Relaxed structures: Ti2Ni2GeSi

Films of Ti2Ni2GeSi with (010) faces were cut to different thicknesses. Each has the bulk's composition, and bare surfaces. Indices refer to the conventional cell of the ordered crystal (P21/m). The in-plane lattice was held at the bulk's, and all atoms relaxed.

The (010) surface of Ti2Ni2GeSi (P21/m), 3.7 Å film, relaxed in r2SCAN (VASP):
12
Lattice="7.0424 -0.001 0 -0.0547 6.1835 0 0 0 14.8317" pbc="T T F"
Ge 0.369 1.758 6.239
Si 3.12 4.841 6.3
Ni 3.001 1.095 6.367
Ni 0.645 4.357 6.405
Ti 5.402 6.153 6.948
Ti 5.046 3.07 6.952
Ti 1.586 0.029 7.884
Ti 1.942 3.112 7.879
Ni 6.343 1.826 8.426
Si 3.867 1.342 8.532
Ni 3.987 5.088 8.465
Ge 6.619 4.424 8.593

The (010) surface of Ti2Ni2GeSi (P21/m), 3.7 Å film, relaxed in PBEsol (VASP):
12
Lattice="7.0215 -0.0004 0 -0.054 6.1381 0 0 0 14.8317" pbc="T T F"
Ge 0.377 1.757 6.241
Si 3.103 4.81 6.308
Ni 2.97 1.105 6.376
Ni 0.634 4.349 6.416
Ti 5.032 3.039 6.937
Ti 5.387 6.101 6.929
Ti 1.58 0.037 7.902
Ti 1.935 3.099 7.894
Ni 6.333 1.789 8.416
Si 3.865 1.327 8.524
Ni 3.998 5.033 8.456
Ge 6.591 4.381 8.591

The (010) surface of Ti2Ni2GeSi (P21/m), 5.5 Å film, relaxed in r2SCAN (VASP):
18
Lattice="7.0424 -0.001 0 -0.0547 6.1835 0 0 0 16.6633" pbc="T T F"
Ge 0.563 1.853 6.278
Si 3.009 4.756 6.292
Ni 2.802 0.858 6.536
Ni 0.737 4.276 6.495
Ti 5.496 0.012 6.587
Ti 4.967 3.052 6.638
Ti 1.434 0.006 8.332
Si 4.076 1.336 8.332
Ni 6.404 1.813 8.332
Ti 2.122 3.1 8.332
Ge 6.367 4.41 8.332
Ni 3.984 5.185 8.332
Ti 4.967 3.052 10.025
Ti 5.496 0.012 10.076
Ni 2.802 0.858 10.128
Ni 0.737 4.276 10.168
Ge 0.563 1.853 10.385
Si 3.009 4.756 10.371

The (010) surface of Ti2Ni2GeSi (P21/m), 5.5 Å film, relaxed in PBEsol (VASP):
18
Lattice="7.0215 -0.0004 0 -0.054 6.1381 0 0 0 16.6633" pbc="T T F"
Ge 0.557 1.874 6.279
Si 3.003 4.72 6.297
Ni 2.779 0.87 6.526
Ni 0.731 4.311 6.49
Ti 4.948 3.007 6.65
Ti 5.44 6.123 6.592
Ti 1.414 0.019 8.332
Si 4.071 1.287 8.332
Ni 6.395 1.786 8.332
Ti 2.119 3.069 8.332
Ge 6.354 4.349 8.332
Ni 3.984 5.086 8.332
Ti 4.948 3.007 10.014
Ni 2.779 0.87 10.137
Ti 5.44 6.123 10.071
Ni 0.731 4.311 10.173
Ge 0.557 1.874 10.384
Si 3.003 4.72 10.366

The (010) surface of Ti2Ni2GeSi (P21/m), 7.3 Å film, relaxed in r2SCAN (VASP):
24
Lattice="7.0424 -0.001 0 -0.0547 6.1835 0 0 0 18.495" pbc="T T F"
Ge 0.563 1.636 6.255
Si 2.918 4.768 6.322
Ti 5.451 0.062 6.518
Ni 2.944 0.888 6.62
Ti 4.989 3.129 6.567
Ni 0.666 4.007 6.625
Ti 2.169 2.997 8.191
Ti 1.338 6.07 8.197
Si 4.295 1.456 8.35
Ni 6.498 2.161 8.345
Ge 6.199 4.576 8.337
Ni 3.915 5.311 8.364
Ni 3.073 0.871 10.131
Si 2.692 4.726 10.145
Ge 0.789 1.607 10.158
Ni 0.49 4.021 10.15
Ti 5.65 0.113 10.298
Ti 4.819 3.186 10.304
Ni 6.322 2.176 11.87
Ti 1.998 3.054 11.928
Ni 4.044 5.294 11.875
Ti 1.537 6.121 11.977
Si 4.07 1.414 12.173
Ge 6.425 4.546 12.24

The (010) surface of Ti2Ni2GeSi (P21/m), 7.3 Å film, relaxed in PBEsol (VASP):
24
Lattice="7.0215 -0.0004 0 -0.054 6.1381 0 0 0 18.495" pbc="T T F"
Ge 0.592 1.608 6.269
Si 2.882 4.719 6.341
Ti 5.448 0.066 6.531
Ni 2.957 0.886 6.648
Ti 4.963 3.122 6.583
Ni 0.624 3.983 6.654
Ti 2.179 2.957 8.199
Ti 1.313 6.008 8.205
Ni 6.504 2.152 8.338
Si 4.313 1.453 8.364
Ge 6.151 4.55 8.358
Ni 3.886 5.274 8.362
Ni 3.081 0.864 10.133
Ge 0.817 1.587 10.137
Si 2.655 4.684 10.131
Ni 0.464 3.985 10.157
Ti 5.654 0.13 10.29
Ti 4.788 3.181 10.296
Ni 6.343 2.155 11.841
Ni 4.011 5.252 11.848
Ti 2.005 3.016 11.912
Ti 1.519 6.071 11.964
Si 4.085 1.419 12.154
Ge 6.376 4.53 12.226
